Relaxed structures: ZrTiSi4

A uniaxial stress strained ZrTiSi4 along [001]. Positive strain is tensile. Indices refer to the conventional cell of the ordered crystal (F222). The atoms and the rest of the lattice relaxed, so that the only stress is the imposed one.

ZrTiSi4 (F222), +1% uniaxial strain along [001], relaxed in PBEsol (Quantum ESPRESSO):
{"group": "F222", "cell": {"a": 4.911, "b": 8.415, "c": 8.813}, "sites": [["Si", "8f", 0, 0.1608, 0], ["Si", "8i", 0.25, 0.0924, 0.25], ["Ti", "4d", 0.25, 0.25, 0.75], ["Zr", "4b", 0, 0, 0.5]]}

ZrTiSi4 (F222), +2% uniaxial strain along [001], relaxed in PBEsol (Quantum ESPRESSO):
{"group": "F222", "cell": {"a": 4.9, "b": 8.409, "c": 8.9}, "sites": [["Si", "8f", 0, 0.1606, 0], ["Si", "8i", 0.25, 0.0925, 0.25], ["Ti", "4d", 0.25, 0.25, 0.75], ["Zr", "4b", 0, 0, 0.5]]}

ZrTiSi4 (F222), +3% uniaxial strain along [001], relaxed in PBEsol (Quantum ESPRESSO):
{"group": "F222", "cell": {"a": 4.889, "b": 8.402, "c": 8.988}, "sites": [["Si", "8f", 0, 0.1602, 0], ["Si", "8i", 0.25, 0.0927, 0.25], ["Ti", "4d", 0.25, 0.25, 0.75], ["Zr", "4b", 0, 0, 0.5]]}

ZrTiSi4 (F222), +3% uniaxial strain along [001], other dimensions held, relaxed in PBEsol (Quantum ESPRESSO):
{"group": "F222", "cell": {"a": 4.922, "b": 8.419, "c": 8.988}, "sites": [["Si", "8f", 0, 0.16, 0], ["Si", "8i", 0.25, 0.0927, 0.25], ["Ti", "4d", 0.25, 0.25, 0.75], ["Zr", "4b", 0, 0, 0.5]]}
